TaCrH (Amm2)

TaCrH was built from TaVH (Cm; itself made from V2H by substitution) by replacing V by Cr.

How was it computed?
Structure relaxed by PBEsol in the program VASP. Relaxed separately: the machine-learned potential MACE-MPA-0.

Computing times, on virtual CPUs of a shared server
Method | k-points | One run
PBEsol (VASP) | 13×13×8 | 2.7 min on 1 CPU
MACE-MPA-0 | n/a | under 1 s on 1 CPU
One run is the wall time to compute the 3-atom cell from scratch, at fixed geometry with those k-points, plus any analysis of its bands, orbitals and charges, which differs between methods.

The density of states is a broadened average over interpolated bands, and can be 20% or more from the value at the Fermi level itself. The properties listed below are for a state with no moment on Cr. The Fermi velocity is from interpolated bands, which at times puts it 10 to 20% too low.

Where are the atoms?
The crystal is orthorhombic (Amm2). Its primitive cell in JSON:
{"lattice_angstrom": [[-2.8137, 0.0013, 0.004], [-0.9691, 2.6415, 0.004], [-0.006, 0.0042, -4.1993]], "species": ["H", "Cr", "Ta"], "fractional": [[0.083, 0.083, 0.1667], [0.7094, 0.7094, 0.1666], [0.2075, 0.2075, 0.6667]]}

What does the calculation predict?
Property | PBEsol | MACE-MPA-0
Formation energy (eV/atom) | −0.024 | 0.012
Volume per atom (Å³) | 10.40 | 10.58
Bulk modulus (GPa) | n/a | 201
Density of states at E_F (states/eV per atom) | 0.61 | n/a
Mean Fermi velocity (10⁵ m/s) | 3.8 | n/a

It has no band gap in PBEsol, and the states at the Fermi level are mainly Cr d.

What is known of its stability?
At 0 K, MACE-MPA-0 finds no imaginary vibration in a supercell of 24 atoms.